Cubic Sr2FeWSe6 from first principles

Sr2FeWSe6 was built from Sr2FeMoO6 (I4/mmm) by replacing O by Se, then replacing Mo by W.

How was it computed?
VASP relaxed the cell in PBEsol, with PBE PAW potentials (Fe, Se, Sr_sv, W_sv), a 500 eV cutoff, Gaussian smearing of 0.1 eV. A copy was also relaxed with the machine-learned potential PET-OMat-S and r2SCAN (VASP).

Computing times, on virtual CPUs of a shared Intel Xeon server
Method | k-points | One run
PBEsol (VASP) | 7×7×7 | 3.9 min on 4 CPUs
r2SCAN (VASP) | 7×7×7 | 5.2 min on 8 CPUs
PET-OMat-S | n/a | under 1 s on 1 CPU
One run is the wall time to compute the 10-atom cell from scratch, at fixed geometry with those k-points, plus any analysis of its bands, orbitals and charges, which differs between methods.

A machine-learned potential finds that this structure, once disturbed, distorts and gains at least 171 meV per atom. The density of states is a broadened average over interpolated bands, and can be 20% or more from the value at the Fermi level itself. The spins were started parallel, and another order may lie lower.

What does the calculation predict?
Formation energy (eV/atom): PBEsol gives −0.674, PET-OMat-S gives −0.662, r2SCAN gives −0.842
Spin moment per atom (μB): PBEsol gives 0.39, r2SCAN gives 0.40
Volume per atom (Å³): PBEsol gives 23.93, PET-OMat-S gives 25.07, r2SCAN gives 25.04
Density of states at E_F (states/eV per atom): PBEsol gives 0.80, r2SCAN gives 0.50

It has no band gap in PBEsol, and the states at the Fermi level are mainly Fe d, Se p and W d. The hybrid HSE06 in the program VASP has no result, as it failed a test of convergence.

What is known of its stability?
At 0 K, PET-OMat-S finds it unstable, with imaginary vibration at the zone centre (down to 86i cm⁻¹).

Where are the atoms?
The crystal is cubic (Fm-3m). Its primitive cell in fractional coordinates:
a, b, c = 6.969, 6.969, 6.969 Å; α, β, γ = 120°, 120°, 90°
Se 0.2477 0.2477 0
Se 0.7523 0.7523 0
Se 0.2477 0.2477 0.4955
Se 0.2477 0.7523 0
Se 0.7523 0.7523 0.5045
Se 0.7523 0.2477 0
Fe 0 0 0
Sr 0.75 0.25 0.5
Sr 0.25 0.75 0.5
W 0.5 0.5 0